InGa3Al2Sb6 (C222)

InGa3Al2Sb6 was modelled from InGa3Al2N6 (C222; itself made from AlN by substitution) by replacing N by Sb.

How was it computed?
Our DFT code relaxed the cell in r2SCAN, with our DFT code's soft PAW datasets, plane waves to 500 eV, Gaussian smearing of 0.02 eV. That geometry also served for the hybrid HSE06 (VASP).

Computing times, on virtual CPUs of a shared AMD EPYC server
Method | k-points | One run
r2SCAN (our DFT code) | 4×4×4 | 93 s on 1 CPU
r2SCAN (VASP) | 4×4×4 | not given
r2SCAN+rVV10 (VASP) | 4×4×4 | not given
HSE06 (VASP) | 3×3×2 | not given
Hartree-Fock (our DFT code) | 3×3×3 | 3.2 min on 2 CPUs
One run is the wall time to compute the 12-atom cell from scratch, at fixed geometry with those k-points, plus any analysis of its bands, orbitals and charges, which differs between methods. Semilocal runs correct the energies, forces and stresses of Hartree-Fock (our DFT code) for a coarse k-mesh, and a single run's time leaves them out.

Spin-orbit coupling is left out of the properties listed below, though the crystal holds Sb. For the thermal conductivity, force constants were fitted to randomly displaced supercells, with k-meshes of their own, for the phonons' Boltzmann equation with three-phonon, four-phonon and isotope scattering. The crystal is perfect, ordered and at its 0 K volume, and conduction and scattering by electrons are left out. With r2SCAN or PBEsol, half of about 90 measured crystals came within a fifth and nine in ten within a factor of 2, not counting the softest and most anharmonic, for which no value is given. A random alloy can conduct several times less than an ordered one, and tens of times less if its masses differ widely. A learned potential lacks long-range dipole forces, and is typically 10 to 25% from DFT.

Where are the atoms?
The crystal is orthorhombic (C222). Its primitive cell in extended XYZ format, in Å:
12
Lattice="3.1131 -9.3122 0 3.1131 9.3122 0 0 0 6.216" pbc="T T T"
Sb 1.557 4.656 1.594
Sb 1.557 -4.656 4.622
Sb 4.732 1.615 1.489
Sb 4.732 -1.615 4.727
Sb 1.494 1.615 4.727
Sb 1.494 -1.615 1.489
Al 3.113 -3.15 0
Al 3.113 3.15 0
Ga 3.113 6.201 3.108
Ga 3.113 -6.201 3.108
Ga 0 0 0
In 3.113 0 3.108

What is known of its stability?
At 0 K, r2SCAN finds no imaginary vibration at the zone centre.

What does the calculation predict?
Property | r2SCAN | HSE06
Band gap (eV) | 0.78 | 1.08
Formation energy (eV/atom) | −0.238 | n/a
Volume per atom (Å³) | 30.03 | n/a
Mean lattice thermal conductivity at 300 K (W/(m K)) | 19.3 | n/a

In r2SCAN the gap is nearly direct; the valence edge is mainly Sb p. Hartree-Fock typically makes a semiconductor's gap 5.9 eV too wide. Hartree-Fock in our DFT code disagrees on the band gap, giving 5.95 eV. vdW-DF3-opt1 typically makes a semiconductor's gap 1.2 eV too narrow. VdW-DF3-opt1 in the program Quantum ESPRESSO disagrees on the band gap, giving 0.18 eV.